Computed properties of NaLiNb2Br12 (Pc)

The starting structure is that of NaNbCl6 (P2_1/c), with Cl replaced by Br and half of the Na replaced by Li in one ordered arrangement.

The geometry is from PBE+D3(BJ) (our DFT code, 420 eV cutoff) under symmetry constraints. Single-point runs followed with the hybrid HSE06@PBE (GPAW).

Computing times, on virtual CPUs of a shared Intel Xeon (Granite Rapids) server
Method | k-points | One run
PBE+D3(BJ) (our DFT code) | 3×3×1 | 2.6 min on 2 CPUs
r2SCAN+D3(BJ)-ATM+SOC (our DFT code) | 3×3×1 | 7 min on 8 CPUs
HSE06@PBE (GPAW) | 2×2×1 | not given
One run is the wall time to compute the 32-atom cell from scratch, at fixed geometry with those k-points, plus any analysis of its bands, orbitals and charges, which differs between methods.

The formation energy's elemental references include the Br2 molecule.

Property | PBE+D3(BJ) | HSE06@PBE
Band gap (eV) | 1.46 | 2.82
Formation energy (eV/atom) | −1.256 | n/a
Volume per atom (Å³) | 28.72 | n/a
Bulk modulus (GPa) | 13 | n/a

In PBE+D3(BJ) the gap is direct; the valence edge is mainly Br p; the conduction edge is mainly Nb d.

At 0 K, PBE+D3(BJ) finds no imaginary vibration at the zone centre, though the machine-learned potential MACE-MPA-0+D3(BJ) finds a vibration that is very soft or unstable.

The crystal is monoclinic, Pc (No. 7), with a = 6.552 Å, b = 7.103 Å, c = 19.750 Å, β = 90.9°. Its sites are Li 2a (0.304, 0.383, 0.2298); Na 2a (0.707, 0.083, 0.7615); Br 2a (0.921, 0.548, 0.2392), 2a (0.115, 0.068, 0.2563), 2a (0.070, 0.330, 0.0845), 2a (0.924, 0.127, 0.9126), 2a (0.587, 0.207, 0.1560), 2a (0.410, 0.744, 0.3515), 2a (0.591, 0.481, 0.0062), 2a (0.398, 0.030, 0.4985), 2a (0.445, 0.683, 0.1657), 2a (0.545, 0.243, 0.3401), 2a (0.912, 0.175, 0.5873), 2a (0.067, 0.357, 0.4090); Nb 2a (0.768, 0.516, 0.1154), 2a (0.236, 0.054, 0.3866).